Relaxed structures: AgInBi

Films of AgInBi with (010) faces were cut to different thicknesses. Each has the bulk's composition, and bare surfaces. Indices refer to the conventional cell of the ordered crystal (Imm2). The in-plane lattice was held at the bulk's, and all atoms relaxed.

The (010) surface of AgInBi (Imm2), 4.2 Å film, relaxed in PBEsol (VASP):
6
Lattice="10.6461 0 0 0 3.2063 0 0 0 15.1119" pbc="T T F"
In 5.124 1.603 5.798
Bi 9.257 1.603 6.648
Ag 6.911 0 7.472
Ag 1.588 1.603 7.639
Bi 3.934 0 8.464
In 10.447 0 9.314

The (010) surface of AgInBi (Imm2), 6.3 Å film, relaxed in PBEsol (VASP):
9
Lattice="10.6461 0 0 0 3.2063 0 0 0 17.2237" pbc="T T F"
In 5.564 1.603 6.342
Bi 8.61 1.603 6.331
Ag 1.623 1.603 7.13
Bi 3.836 0 8.612
Ag 7.372 0 8.612
In 10.428 0 8.612
Ag 1.623 1.603 10.094
In 5.564 1.603 10.882
Bi 8.61 1.603 10.892

The (010) surface of AgInBi (Imm2), 8.4 Å film, relaxed in PBEsol (VASP):
12
Lattice="10.6461 0 0 0 3.2063 0 0 0 19.3356" pbc="T T F"
In 5.306 1.603 5.776
Bi 8.556 1.603 6.677
Bi 2.827 0 7.625
Ag 0.346 1.603 8.286
In 6.139 1.603 8.704
Ag 8.765 0 9.245
Ag 3.442 1.603 10.091
In 0.816 0 10.632
Ag 5.669 0 11.05
Bi 8.15 1.603 11.71
Bi 3.233 0 12.658
In 10.629 0 13.56

The (010) surface of AgInBi (Imm2), 10.6 Å film, relaxed in PBEsol (VASP):
15
Lattice="10.6461 0 0 0 3.2063 0 0 0 21.4474" pbc="T T F"
In 5.799 1.603 6.062
Bi 8.814 1.603 6.874
Ag 1.253 1.603 6.967
Bi 3.666 0 8.036
Ag 6.754 0 8.623
In 0.303 0 9.152
Ag 2.385 1.603 10.724
In 5.222 1.603 10.724
Bi 8.412 1.603 10.724
In 0.303 0 12.295
Ag 6.754 0 12.824
Bi 3.666 0 13.411
Ag 1.253 1.603 14.48
Bi 8.814 1.603 14.574
In 5.799 1.603 15.385
